Relaxed structures: Ga2O3

In Ga2O3, one Ga atom in 16 was replaced by Sc, Hf or Ta. All runs used one cell of 40 atoms, in which the atoms and the lattice relaxed.

Sc substituting for Ga in Ga2O3 (R-3c), 1 in 16, relaxed in r2SCAN:
{"group": "R3", "cell": {"a": 10.012, "c": 13.505}, "sites": [["Ga", "3a", 0, 0, 0.1454], ["Ga", "3a", 0, 0, 0.3556], ["Ga", "3a", 0, 0, 0.8569], ["Ga", "9b", 0.003, 0.5016, 0.8541], ["Ga", "9b", 0.1658, 0.3336, 0.4781], ["Ga", "9b", 0.1665, 0.3338, 0.9774], ["Ga", "9b", 0.1675, 0.8309, 0.689], ["O", "9b", 0.0011, 0.3482, 0.7484], ["O", "9b", 0.0015, 0.653, 0.2515], ["O", "9b", 0.0017, 0.8456, 0.7528], ["O", "9b", 0.0158, 0.1907, 0.5801], ["O", "9b", 0.0161, 0.8347, 0.084], ["O", "9b", 0.1515, 0.001, 0.2499], ["O", "9b", 0.167, 0.6816, 0.0838], ["O", "9b", 0.168, 0.4875, 0.5841], ["Sc", "3a", 0, 0, 0.6425]]}

Sc substituting for Ga in Ga2O3 (R-3c), 1 in 16, relaxed in PBEsol:
{"group": "R3", "cell": {"a": 10.039, "c": 13.509}, "sites": [["Ga", "3a", 0, 0, 0.1451], ["Ga", "3a", 0, 0, 0.3558], ["Ga", "3a", 0, 0, 0.8571], ["Ga", "9b", 0.0027, 0.5013, 0.8545], ["Ga", "9b", 0.166, 0.3337, 0.4779], ["Ga", "9b", 0.1665, 0.3337, 0.9772], ["Ga", "9b", 0.1673, 0.8311, 0.6893], ["O", "9b", 0.0009, 0.3484, 0.7485], ["O", "9b", 0.0014, 0.6525, 0.2514], ["O", "9b", 0.0015, 0.8462, 0.7526], ["O", "9b", 0.0161, 0.1901, 0.5803], ["O", "9b", 0.0164, 0.8347, 0.0839], ["O", "9b", 0.1511, 0.0009, 0.2498], ["O", "9b", 0.1669, 0.682, 0.0837], ["O", "9b", 0.1679, 0.4868, 0.584], ["Sc", "3a", 0, 0, 0.6425]]}

Sc substituting for Ga in Ga2O3 (R-3c), 1 in 16, relaxed in r2SCAN+D3(BJ)-ATM:
{"group": "R3", "cell": {"a": 9.997, "c": 13.477}, "sites": [["Ga", "3a", 0, 0, 0.1454], ["Ga", "3a", 0, 0, 0.3555], ["Ga", "3a", 0, 0, 0.8568], ["Ga", "9b", 0.003, 0.5016, 0.8541], ["Ga", "9b", 0.1658, 0.3336, 0.4781], ["Ga", "9b", 0.1665, 0.3338, 0.9774], ["Ga", "9b", 0.1675, 0.8309, 0.689], ["O", "9b", 0.001, 0.3482, 0.7485], ["O", "9b", 0.0015, 0.653, 0.2515], ["O", "9b", 0.0018, 0.8456, 0.7529], ["O", "9b", 0.0158, 0.1907, 0.5802], ["O", "9b", 0.0161, 0.8347, 0.0839], ["O", "9b", 0.1515, 0.001, 0.2499], ["O", "9b", 0.167, 0.6816, 0.0838], ["O", "9b", 0.168, 0.4874, 0.5841], ["Sc", "3a", 0, 0, 0.6424]]}

Sc substituting for Ga in Ga2O3 (R-3c), 1 in 16, relaxed in HSE06:
{"group": "R3", "cell": {"a": 10.006, "c": 13.504}, "sites": [["Ga", "3a", 0, 0, 0.1455], ["Ga", "3a", 0, 0, 0.3555], ["Ga", "3a", 0, 0, 0.8571], ["Ga", "9b", 0.0029, 0.5015, 0.8541], ["Ga", "9b", 0.1657, 0.3335, 0.4781], ["Ga", "9b", 0.1665, 0.3339, 0.9775], ["Ga", "9b", 0.1675, 0.8308, 0.6889], ["O", "9b", 0.0011, 0.3482, 0.7484], ["O", "9b", 0.0014, 0.653, 0.2515], ["O", "9b", 0.0016, 0.8456, 0.7526], ["O", "9b", 0.0159, 0.1905, 0.58], ["O", "9b", 0.0161, 0.8347, 0.084], ["O", "9b", 0.1515, 0.0009, 0.2499], ["O", "9b", 0.1671, 0.6817, 0.0838], ["O", "9b", 0.1679, 0.4874, 0.5841], ["Sc", "3a", 0, 0, 0.643]]}

Hf substituting for Ga in Ga2O3 (R-3c), 1 in 16, relaxed in r2SCAN:
{"group": "R3", "cell": {"a": 10.088, "c": 13.604}, "sites": [["Ga", "3a", 0, 0, 0.1472], ["Ga", "3a", 0, 0, 0.356], ["Ga", "3a", 0, 0, 0.8634], ["Ga", "9b", 0.0048, 0.5039, 0.8527], ["Ga", "9b", 0.1668, 0.3343, 0.4774], ["Ga", "9b", 0.168, 0.8316, 0.9767], ["Ga", "9b", 0.1711, 0.8283, 0.6906], ["Hf", "3a", 0, 0, 0.6435], ["O", "9b", 0.0008, 0.6509, 0.2505], ["O", "9b", 0.0042, 0.8474, 0.7519], ["O", "9b", 0.0123, 0.186, 0.5801], ["O", "9b", 0.0141, 0.3334, 0.0823], ["O", "9b", 0.0177, 0.837, 0.0838], ["O", "9b", 0.1511, 0, 0.2498], ["O", "9b", 0.1659, 0.6807, 0.0834], ["O", "9b", 0.1664, 0.4852, 0.5842]]}

Hf substituting for Ga in Ga2O3 (R-3c), 1 in 16, relaxed in PBEsol:
{"group": "R3", "cell": {"a": 10.114, "c": 13.607}, "sites": [["Ga", "3a", 0, 0, 0.1468], ["Ga", "3a", 0, 0, 0.3563], ["Ga", "3a", 0, 0, 0.8633], ["Ga", "9b", 0.0046, 0.5038, 0.8529], ["Ga", "9b", 0.167, 0.3346, 0.4772], ["Ga", "9b", 0.1679, 0.8317, 0.9765], ["Ga", "9b", 0.1708, 0.8285, 0.6909], ["Hf", "3a", 0, 0, 0.6433], ["O", "9b", 0.0001, 0.1508, 0.2498], ["O", "9b", 0.0009, 0.6504, 0.2505], ["O", "9b", 0.0042, 0.8483, 0.7519], ["O", "9b", 0.0127, 0.1859, 0.5804], ["O", "9b", 0.0146, 0.3336, 0.0823], ["O", "9b", 0.0181, 0.8369, 0.0836], ["O", "9b", 0.1658, 0.681, 0.0835], ["O", "9b", 0.1663, 0.4847, 0.584]]}

Hf substituting for Ga in Ga2O3 (R-3c), 1 in 16, relaxed in r2SCAN+D3(BJ)-ATM:
{"group": "R3", "cell": {"a": 10.073, "c": 13.573}, "sites": [["Ga", "3a", 0, 0, 0.1471], ["Ga", "3a", 0, 0, 0.356], ["Ga", "3a", 0, 0, 0.8633], ["Ga", "9b", 0.0048, 0.5039, 0.8527], ["Ga", "9b", 0.1668, 0.3344, 0.4774], ["Ga", "9b", 0.1679, 0.8316, 0.9767], ["Ga", "9b", 0.1711, 0.8283, 0.6906], ["Hf", "3a", 0, 0, 0.6434], ["O", "9b", 0.0008, 0.6509, 0.2505], ["O", "9b", 0.0043, 0.8475, 0.7519], ["O", "9b", 0.0124, 0.1862, 0.5802], ["O", "9b", 0.0141, 0.3335, 0.0823], ["O", "9b", 0.0177, 0.837, 0.0837], ["O", "9b", 0.1511, 0, 0.2498], ["O", "9b", 0.166, 0.6807, 0.0835], ["O", "9b", 0.1664, 0.4852, 0.5841]]}

Hf substituting for Ga in Ga2O3 (R-3c), 1 in 16, relaxed in HSE06:
{"group": "R3", "cell": {"a": 10.083, "c": 13.612}, "sites": [["Ga", "3a", 0, 0, 0.1473], ["Ga", "3a", 0, 0, 0.3559], ["Ga", "3a", 0, 0, 0.8641], ["Ga", "9b", 0.0048, 0.5038, 0.8526], ["Ga", "9b", 0.1667, 0.3341, 0.4774], ["Ga", "9b", 0.168, 0.8314, 0.9768], ["Ga", "9b", 0.1713, 0.8283, 0.6906], ["Hf", "3a", 0, 0, 0.644], ["O", "9b", 0.0007, 0.6509, 0.2503], ["O", "9b", 0.0041, 0.8472, 0.7516], ["O", "9b", 0.0123, 0.1859, 0.58], ["O", "9b", 0.0141, 0.3335, 0.0823], ["O", "9b", 0.0177, 0.8369, 0.0839], ["O", "9b", 0.151, 0, 0.2497], ["O", "9b", 0.1661, 0.6808, 0.0833], ["O", "9b", 0.1662, 0.4851, 0.5844]]}

Ta substituting for Ga in Ga2O3 (R-3c), 1 in 16, spin-polarized, relaxed in r2SCAN (doubtful: the run may have ended in a false, metastable or unconverged electronic or spin state):
{"group": "R3", "cell": {"a": 10.058, "c": 13.571}, "sites": [["Ga", "3a", 0, 0, 0.1466], ["Ga", "3a", 0, 0, 0.3558], ["Ga", "3a", 0, 0, 0.8637], ["Ga", "9b", 0.0007, 0.4988, 0.1439], ["Ga", "9b", 0.0039, 0.5037, 0.8538], ["Ga", "9b", 0.1675, 0.3358, 0.9776], ["Ga", "9b", 0.169, 0.8289, 0.6891], ["O", "9b", 0.0001, 0.6512, 0.2511], ["O", "9b", 0.0012, 0.3476, 0.7479], ["O", "9b", 0.0027, 0.8462, 0.7523], ["O", "9b", 0.0138, 0.1875, 0.5787], ["O", "9b", 0.0168, 0.8358, 0.084], ["O", "9b", 0.1511, 0.0003, 0.2498], ["O", "9b", 0.1666, 0.4863, 0.5842], ["O", "9b", 0.1667, 0.6818, 0.0832], ["Ta", "3a", 0, 0, 0.6468]]}

Ta substituting for Ga in Ga2O3 (R-3c), 1 in 16, spin-polarized, relaxed in PBEsol (doubtful):
{"group": "R3", "cell": {"a": 10.121, "c": 13.614}, "sites": [["Ga", "3a", 0, 0, 0.1473], ["Ga", "3a", 0, 0, 0.3567], ["Ga", "3a", 0, 0, 0.8663], ["Ga", "9b", 0.0037, 0.5041, 0.8531], ["Ga", "9b", 0.1671, 0.8329, 0.4765], ["Ga", "9b", 0.1683, 0.8313, 0.9767], ["Ga", "9b", 0.171, 0.8279, 0.6908], ["O", "9b", 0.0008, 0.1515, 0.2497], ["O", "9b", 0.0046, 0.8495, 0.7505], ["O", "9b", 0.0112, 0.1786, 0.5812], ["O", "9b", 0.0145, 0.3338, 0.0825], ["O", "9b", 0.0175, 0.6837, 0.5831], ["O", "9b", 0.0184, 0.8373, 0.0834], ["O", "9b", 0.165, 0.4833, 0.5837], ["O", "9b", 0.1655, 0.6813, 0.0829], ["Ta", "3a", 0, 0, 0.6472]]}

Ta substituting for Ga in Ga2O3 (R-3c), 1 in 16, spin-polarized, relaxed in r2SCAN+D3(BJ)-ATM (doubtful: the run may have ended in a false, metastable or unconverged electronic or spin state):
{"group": "R3", "cell": {"a": 10.042, "c": 13.542}, "sites": [["Ga", "3a", 0, 0, 0.1465], ["Ga", "3a", 0, 0, 0.3557], ["Ga", "3a", 0, 0, 0.8636], ["Ga", "9b", 0.0007, 0.4989, 0.1439], ["Ga", "9b", 0.0039, 0.5037, 0.8538], ["Ga", "9b", 0.1675, 0.3357, 0.9775], ["Ga", "9b", 0.169, 0.829, 0.6891], ["O", "9b", 0.0003, 0.6513, 0.2511], ["O", "9b", 0.0011, 0.3476, 0.7479], ["O", "9b", 0.0028, 0.8462, 0.7525], ["O", "9b", 0.0139, 0.1878, 0.5787], ["O", "9b", 0.0168, 0.8358, 0.084], ["O", "9b", 0.1511, 0.0004, 0.2498], ["O", "9b", 0.1666, 0.4863, 0.5842], ["O", "9b", 0.1667, 0.6818, 0.0833], ["Ta", "3a", 0, 0, 0.6467]]}
